Relaxed structures: Li2TaNbO6

A uniaxial stress strained Li2TaNbO6 along [010]. Positive strain is tensile. Indices refer to the conventional cell of the ordered crystal (C2). The atoms and the rest of the lattice relaxed, so that the only stress is the imposed one.

Li2TaNbO6 (C2), -2% uniaxial strain along [010], relaxed in PBEsol (VASP):
{"group": "C2", "cell": {"a": 5.078, "b": 9.403, "c": 5.051, "beta": 103.48}, "sites": [["Li", "2b", 0, 0.3428, 0.5], ["Li", "2b", 0, 0.6588, 0.5], ["Nb", "2a", 0, 0.8407, 0], ["O", "4c", 0.2019, 0.9996, 0.2103], ["O", "4c", 0.2444, 0.7963, 0.7636], ["O", "4c", 0.245, 0.2035, 0.7623], ["Ta", "2a", 0, 0.1589, 0]]}

Li2TaNbO6 (C2), -1% uniaxial strain along [010], relaxed in PBEsol (VASP):
{"group": "C2", "cell": {"a": 5.058, "b": 9.499, "c": 5.047, "beta": 102.97}, "sites": [["Li", "2b", 0, 0.3415, 0.5], ["Li", "2b", 0, 0.6601, 0.5], ["Nb", "2a", 0, 0.8417, 0], ["O", "4c", 0.2009, 0.9996, 0.2084], ["O", "4c", 0.2449, 0.7948, 0.7639], ["O", "4c", 0.2455, 0.2049, 0.7624], ["Ta", "2a", 0, 0.1579, 0]]}

Li2TaNbO6 (C2), +1% uniaxial strain along [010], relaxed in PBEsol (VASP):
{"group": "C2", "cell": {"a": 5.021, "b": 9.691, "c": 5.043, "beta": 101.88}, "sites": [["Li", "2b", 0, 0.3382, 0.5], ["Li", "2b", 0, 0.6631, 0.5], ["Nb", "2a", 0, 0.8438, 0], ["O", "4c", 0.1984, 0.9997, 0.2044], ["O", "4c", 0.246, 0.7922, 0.7649], ["O", "4c", 0.2466, 0.2075, 0.7628], ["Ta", "2a", 0, 0.156, 0]]}

Li2TaNbO6 (C2), +2% uniaxial strain along [010], relaxed in PBEsol (VASP):
{"group": "C2", "cell": {"a": 5.004, "b": 9.787, "c": 5.043, "beta": 101.35}, "sites": [["Li", "2b", 0, 0.3364, 0.5], ["Li", "2b", 0, 0.6647, 0.5], ["Nb", "2a", 0, 0.8447, 0], ["O", "4c", 0.1971, 0.9998, 0.2025], ["O", "4c", 0.2464, 0.7911, 0.7654], ["O", "4c", 0.2469, 0.2087, 0.763], ["Ta", "2a", 0, 0.1551, 0]]}

Li2TaNbO6 (C2), +2% uniaxial strain along [010], other dimensions held, relaxed in PBEsol (VASP):
{"group": "C2", "cell": {"a": 5.039, "b": 9.787, "c": 5.045, "beta": 102.42}, "sites": [["Li", "2b", 0, 0.338, 0.5], ["Li", "2b", 0, 0.6632, 0.5], ["Nb", "2a", 0, 0.844, 0], ["O", "4c", 0.1985, 0.9998, 0.2039], ["O", "4c", 0.2424, 0.7909, 0.7651], ["O", "4c", 0.2429, 0.2089, 0.7628], ["Ta", "2a", 0, 0.1557, 0]]}
